Relaxed structures: C10H12P2O4

Hydrostatic pressure was applied to C10H12P2O4. The atoms and the lattice relaxed at each pressure.

C10H12P2O4 (P-1), relaxed in HSE06+D3 (VASP):
{"group": "P-1", "cell": {"a": 5.583, "b": 6.378, "c": 8.95, "alpha": 86.45, "beta": 72.58, "gamma": 88.79}, "sites": [["C", "2i", 0.2586, 0.0756, 0.5616], ["C", "2i", 0.3312, 0.8881, 0.6223], ["C", "2i", 0.3385, 0.3903, 0.3764], ["C", "2i", 0.4267, 0.1894, 0.4385], ["C", "2i", 0.494, 0.6628, 0.1827], ["H", "2i", 0.0529, 0.273, 0.8997], ["H", "2i", 0.0692, 0.1335, 0.6115], ["H", "2i", 0.1882, 0.3618, 0.3252], ["H", "2i", 0.1979, 0.8016, 0.7183], ["H", "2i", 0.2668, 0.4993, 0.4694], ["H", "2i", 0.2769, 0.0359, 0.9636], ["O", "2i", 0.2891, 0.745, 0.2118], ["O", "2i", 0.4556, 0.5125, 0.7428], ["P", "2i", 0.2319, 0.2521, 0.9824]]}

C10H12P2O4 (P-1), at 0.5 GPa, relaxed in r2SCAN+D3(BJ) (our DFT code) (doubtful):
{"group": "P-1", "cell": {"a": 5.423, "b": 6.124, "c": 8.769, "alpha": 89.34, "beta": 74.62, "gamma": 87.88}, "sites": [["C", "2i", 0.2559, 0.0916, 0.5557], ["C", "2i", 0.3229, 0.8982, 0.6209], ["C", "2i", 0.3463, 0.4021, 0.3688], ["C", "2i", 0.4317, 0.1947, 0.434], ["C", "2i", 0.4957, 0.3285, 0.8217], ["H", "2i", 0.0338, 0.2715, 0.9032], ["H", "2i", 0.0644, 0.1619, 0.6007], ["H", "2i", 0.1833, 0.8201, 0.7152], ["H", "2i", 0.1899, 0.3751, 0.315], ["H", "2i", 0.2718, 0.0235, 0.9622], ["H", "2i", 0.2802, 0.5258, 0.4609], ["O", "2i", 0.2969, 0.7649, 0.2103], ["O", "2i", 0.4423, 0.513, 0.7512], ["P", "2i", 0.2229, 0.2499, 0.9871]]}

C10H12P2O4 (P-1), at 0.5 GPa, relaxed in rVV10 (our DFT code):
{"group": "P-1", "cell": {"a": 5.426, "b": 6.167, "c": 8.749, "alpha": 89.46, "beta": 74.26, "gamma": 87.73}, "sites": [["C", "2i", 0.2529, 0.0908, 0.5568], ["C", "2i", 0.3218, 0.8976, 0.6218], ["C", "2i", 0.3434, 0.402, 0.3691], ["C", "2i", 0.4301, 0.1948, 0.4342], ["C", "2i", 0.4942, 0.3275, 0.825], ["H", "2i", 0.0279, 0.2728, 0.9065], ["H", "2i", 0.0593, 0.1603, 0.603], ["H", "2i", 0.181, 0.8189, 0.7169], ["H", "2i", 0.1871, 0.375, 0.3143], ["H", "2i", 0.2653, 0.0244, 0.9672], ["H", "2i", 0.2758, 0.526, 0.4623], ["O", "2i", 0.2961, 0.767, 0.2071], ["O", "2i", 0.4415, 0.5127, 0.7532], ["P", "2i", 0.2162, 0.2514, 0.9926]]}

C10H12P2O4 (P-1), at 0.5 GPa, relaxed in HSE06+D3 (VASP):
{"group": "P-1", "cell": {"a": 5.479, "b": 6.214, "c": 8.854, "alpha": 88.08, "beta": 73.49, "gamma": 87.3}, "sites": [["C", "2i", 0.2562, 0.0888, 0.5566], ["C", "2i", 0.3244, 0.8976, 0.6215], ["C", "2i", 0.3454, 0.3987, 0.3688], ["C", "2i", 0.4308, 0.1931, 0.4343], ["C", "2i", 0.4953, 0.3327, 0.8225], ["H", "2i", 0.037, 0.277, 0.9027], ["H", "2i", 0.0647, 0.1569, 0.6029], ["H", "2i", 0.1855, 0.819, 0.7167], ["H", "2i", 0.191, 0.3722, 0.3168], ["H", "2i", 0.2699, 0.0311, 0.9635], ["H", "2i", 0.2759, 0.5184, 0.4605], ["O", "2i", 0.2977, 0.76, 0.2086], ["O", "2i", 0.4452, 0.5151, 0.751], ["P", "2i", 0.2206, 0.2535, 0.9865]]}

C10H12P2O4 (P-1), at 1 GPa, relaxed in r2SCAN+D3(BJ) (our DFT code) (doubtful):
{"group": "P-1", "cell": {"a": 5.361, "b": 5.997, "c": 8.761, "alpha": 90.47, "beta": 105.17, "gamma": 92.99}, "sites": [["C", "2i", 0.2529, 0.9014, 0.4471], ["C", "2i", 0.3189, 0.0965, 0.3794], ["C", "2i", 0.347, 0.5942, 0.6356], ["C", "2i", 0.4326, 0.8037, 0.5684], ["C", "2i", 0.4927, 0.6746, 0.1762], ["H", "2i", 0.0272, 0.7282, 0.0963], ["H", "2i", 0.0591, 0.8257, 0.4041], ["H", "2i", 0.1759, 0.1705, 0.2856], ["H", "2i", 0.1889, 0.6225, 0.6896], ["H", "2i", 0.2717, 0.9829, 0.0406], ["H", "2i", 0.2803, 0.463, 0.5446], ["O", "2i", 0.2978, 0.2255, 0.7899], ["O", "2i", 0.4392, 0.485, 0.2441], ["P", "2i", 0.2186, 0.7513, 0.0122]]}

C10H12P2O4 (P-1), at 1 GPa, relaxed in rVV10 (our DFT code):
{"group": "P-1", "cell": {"a": 5.375, "b": 6.049, "c": 8.745, "alpha": 90.54, "beta": 105.56, "gamma": 92.83}, "sites": [["C", "2i", 0.2507, 0.9037, 0.4453], ["C", "2i", 0.3188, 0.0984, 0.3784], ["C", "2i", 0.3435, 0.5951, 0.6344], ["C", "2i", 0.4306, 0.804, 0.5677], ["C", "2i", 0.4918, 0.675, 0.1735], ["H", "2i", 0.0223, 0.7268, 0.093], ["H", "2i", 0.0552, 0.83, 0.4006], ["H", "2i", 0.1756, 0.1739, 0.2837], ["H", "2i", 0.1857, 0.6239, 0.6892], ["H", "2i", 0.2646, 0.9813, 0.0358], ["H", "2i", 0.2757, 0.4644, 0.5422], ["O", "2i", 0.297, 0.2251, 0.7929], ["O", "2i", 0.4393, 0.4854, 0.2431], ["P", "2i", 0.2126, 0.7496, 0.007]]}

C10H12P2O4 (P-1), at 1 GPa, relaxed in HSE06+D3 (VASP):
{"group": "P-1", "cell": {"a": 5.423, "b": 6.085, "c": 8.797, "alpha": 89.29, "beta": 73.67, "gamma": 86.75}, "sites": [["C", "2i", 0.2533, 0.0942, 0.5543], ["C", "2i", 0.3207, 0.901, 0.6212], ["C", "2i", 0.3466, 0.4027, 0.3651], ["C", "2i", 0.4317, 0.1951, 0.4325], ["C", "2i", 0.4908, 0.3295, 0.8251], ["H", "2i", 0.0295, 0.2763, 0.9032], ["H", "2i", 0.0596, 0.1664, 0.599], ["H", "2i", 0.1788, 0.8252, 0.716], ["H", "2i", 0.1915, 0.3747, 0.3119], ["H", "2i", 0.2674, 0.0244, 0.962], ["H", "2i", 0.276, 0.529, 0.4566], ["O", "2i", 0.3, 0.7681, 0.2068], ["O", "2i", 0.4411, 0.5156, 0.7549], ["P", "2i", 0.2143, 0.2517, 0.9881]]}

C10H12P2O4 (P-1), at 2 GPa, relaxed in r2SCAN+D3(BJ) (VASP) (doubtful):
{"group": "P-1", "cell": {"a": 5.246, "b": 5.756, "c": 8.786, "alpha": 92.61, "beta": 105.1, "gamma": 94.26}, "sites": [["C", "2i", 0.2474, 0.8887, 0.4507], ["C", "2i", 0.311, 0.0862, 0.3789], ["C", "2i", 0.3472, 0.59, 0.6434], ["C", "2i", 0.4344, 0.8019, 0.5727], ["C", "2i", 0.4879, 0.6792, 0.1711], ["H", "2i", 0.0171, 0.7302, 0.0947], ["H", "2i", 0.0488, 0.8031, 0.4104], ["H", "2i", 0.1614, 0.1518, 0.2851], ["H", "2i", 0.1848, 0.6221, 0.6962], ["H", "2i", 0.2742, 0.9966, 0.0455], ["H", "2i", 0.2801, 0.4436, 0.5547], ["O", "2i", 0.2962, 0.2095, 0.7907], ["O", "2i", 0.4339, 0.4788, 0.234], ["P", "2i", 0.2115, 0.755, 0.0108]]}

C10H12P2O4 (P-1), at 2 GPa, relaxed in rVV10 (our DFT code):
{"group": "P-1", "cell": {"a": 5.27, "b": 5.864, "c": 8.754, "alpha": 92.05, "beta": 105.03, "gamma": 93.92}, "sites": [["C", "2i", 0.2469, 0.8927, 0.4489], ["C", "2i", 0.3127, 0.0897, 0.3782], ["C", "2i", 0.3447, 0.5903, 0.6408], ["C", "2i", 0.4324, 0.8021, 0.5715], ["C", "2i", 0.4883, 0.6794, 0.1706], ["H", "2i", 0.0144, 0.7289, 0.0934], ["H", "2i", 0.0482, 0.8105, 0.4067], ["H", "2i", 0.1646, 0.1582, 0.2838], ["H", "2i", 0.1809, 0.62, 0.6936], ["H", "2i", 0.2675, 0.9914, 0.0399], ["H", "2i", 0.2797, 0.4481, 0.5508], ["O", "2i", 0.2979, 0.2101, 0.7913], ["O", "2i", 0.4357, 0.4802, 0.2348], ["P", "2i", 0.2076, 0.7519, 0.0062]]}

C10H12P2O4 (P-1), at 2 GPa, relaxed in HSE06+D3 (VASP):
{"group": "P-1", "cell": {"a": 5.324, "b": 5.841, "c": 8.845, "alpha": 91.28, "beta": 106.18, "gamma": 93.84}, "sites": [["C", "2i", 0.249, 0.8966, 0.4491], ["C", "2i", 0.3155, 0.092, 0.3788], ["C", "2i", 0.3459, 0.5937, 0.6417], ["C", "2i", 0.4323, 0.8032, 0.571], ["C", "2i", 0.4882, 0.6749, 0.1712], ["H", "2i", 0.0206, 0.7255, 0.0943], ["H", "2i", 0.0517, 0.8172, 0.4066], ["H", "2i", 0.1689, 0.1622, 0.2844], ["H", "2i", 0.1871, 0.6268, 0.6934], ["H", "2i", 0.2686, 0.989, 0.0427], ["H", "2i", 0.2754, 0.454, 0.5528], ["O", "2i", 0.2994, 0.2182, 0.7935], ["O", "2i", 0.4384, 0.4803, 0.2371], ["P", "2i", 0.2095, 0.7519, 0.0106]]}
